Relaxed structures: BaSrTiPbO6

Biaxial strain was applied to BaSrTiPbO6 in the (001) plane. Positive strain is tensile. Indices refer to the conventional cell of the ordered crystal (Pmm2). On the tetragonal axes of the simpler crystal in which Sr and Ba aren't told apart, (001) is of the type {001}. The atoms and the rest of the lattice relaxed, so that the only stress is the imposed one.

BaSrTiPbO6 (Pmm2), unstable to distortion according to a learned potential, relaxed in r2SCAN:
{"group": "Pmm2", "cell": {"a": 5.739, "b": 5.774, "c": 4.253}, "sites": [["Ba", "1c", 0.5, 0, 0.01], ["O", "1a", 0, 0, 0.9943], ["O", "1d", 0.5, 0.5, 0.959], ["O", "4i", 0.2597, 0.2656, 0.4717], ["Pb", "1a", 0, 0, 0.5], ["Sr", "1b", 0, 0.5, 0.0527], ["Ti", "1d", 0.5, 0.5, 0.5394]]}

BaSrTiPbO6 (Pmm2), +0.8% biaxial strain in the (001) plane, relaxed in r2SCAN:
{"group": "Pmm2", "cell": {"a": 5.785, "b": 5.82, "c": 4.221}, "sites": [["Ba", "1c", 0.5, 0, 0.0086], ["O", "1a", 0, 0, 0.994], ["O", "1d", 0.5, 0.5, 0.9603], ["O", "4i", 0.2596, 0.2658, 0.4731], ["Pb", "1a", 0, 0, 0.4986], ["Sr", "1b", 0, 0.5, 0.051], ["Ti", "1d", 0.5, 0.5, 0.5374]]}

BaSrTiPbO6 (Pmm2), +0.8% biaxial strain in the (001) plane, relaxed in PBE:
{"group": "Pmm2", "cell": {"a": 5.824, "b": 5.853, "c": 4.339}, "sites": [["Ba", "1c", 0.5, 0, 0.0206], ["O", "1a", 0, 0, 0.9951], ["O", "1d", 0.5, 0.5, 0.95], ["O", "4i", 0.2614, 0.2661, 0.4633], ["Pb", "1a", 0, 0, 0.5042], ["Sr", "1b", 0, 0.5, 0.0776], ["Ti", "1d", 0.5, 0.5, 0.5415]]}

BaSrTiPbO6 (Pmm2), +1.6% biaxial strain in the (001) plane, relaxed in r2SCAN:
{"group": "Pmm2", "cell": {"a": 5.831, "b": 5.866, "c": 4.192}, "sites": [["Ba", "1c", 0.5, 0, 0.0075], ["O", "1a", 0, 0, 0.9938], ["O", "1d", 0.5, 0.5, 0.9613], ["O", "4i", 0.2595, 0.2659, 0.4741], ["Pb", "1a", 0, 0, 0.4976], ["Sr", "1b", 0, 0.5, 0.0502], ["Ti", "1d", 0.5, 0.5, 0.5356]]}

BaSrTiPbO6 (Pmm2), +1.6% biaxial strain in the (001) plane, relaxed in PBE:
{"group": "Pmm2", "cell": {"a": 5.871, "b": 5.899, "c": 4.304}, "sites": [["Ba", "1c", 0.5, 0, 0.019], ["O", "1a", 0, 0, 0.9949], ["O", "1d", 0.5, 0.5, 0.9513], ["O", "4i", 0.2614, 0.2662, 0.4644], ["Pb", "1a", 0, 0, 0.5023], ["Sr", "1b", 0, 0.5, 0.0775], ["Ti", "1d", 0.5, 0.5, 0.5397]]}

BaSrTiPbO6 (Pmm2), +2.4% biaxial strain in the (001) plane, relaxed in r2SCAN:
{"group": "Pmm2", "cell": {"a": 5.877, "b": 5.912, "c": 4.167}, "sites": [["Ba", "1c", 0.5, 0, 0.0066], ["O", "1a", 0, 0, 0.9937], ["O", "1d", 0.5, 0.5, 0.962], ["O", "4i", 0.2595, 0.266, 0.4747], ["Pb", "1a", 0, 0, 0.4968], ["Sr", "1b", 0, 0.5, 0.0503], ["Ti", "1d", 0.5, 0.5, 0.5339]]}

BaSrTiPbO6 (Pmm2), +2.4% biaxial strain in the (001) plane, relaxed in PBE:
{"group": "Pmm2", "cell": {"a": 5.917, "b": 5.946, "c": 4.275}, "sites": [["Ba", "1c", 0.5, 0, 0.0179], ["O", "1a", 0, 0, 0.9947], ["O", "1d", 0.5, 0.5, 0.9521], ["O", "4i", 0.2614, 0.2663, 0.4651], ["Pb", "1a", 0, 0, 0.5008], ["Sr", "1b", 0, 0.5, 0.0785], ["Ti", "1d", 0.5, 0.5, 0.5379]]}

BaSrTiPbO6 (Pmm2), +2.4% biaxial strain in the (001) plane, other dimensions held, relaxed in r2SCAN:
{"group": "Pmm2", "cell": {"a": 5.877, "b": 5.912, "c": 4.253}, "sites": [["Ba", "1c", 0.5, 0, 0.0116], ["O", "1a", 0, 0, 0.9937], ["O", "1d", 0.5, 0.5, 0.9539], ["O", "4i", 0.2603, 0.2657, 0.4699], ["Pb", "1a", 0, 0, 0.4989], ["Sr", "1b", 0, 0.5, 0.0672], ["Ti", "1d", 0.5, 0.5, 0.5375]]}

BaSrTiPbO6 (Pmm2), +2.4% biaxial strain in the (001) plane, other dimensions held, relaxed in PBE:
{"group": "Pmm2", "cell": {"a": 5.917, "b": 5.946, "c": 4.38}, "sites": [["Ba", "1c", 0.5, 0, 0.0272], ["O", "1a", 0, 0, 0.9944], ["O", "1d", 0.5, 0.5, 0.9428], ["O", "4i", 0.2622, 0.2663, 0.4597], ["Pb", "1a", 0, 0, 0.5045], ["Sr", "1b", 0, 0.5, 0.0936], ["Ti", "1d", 0.5, 0.5, 0.5409]]}
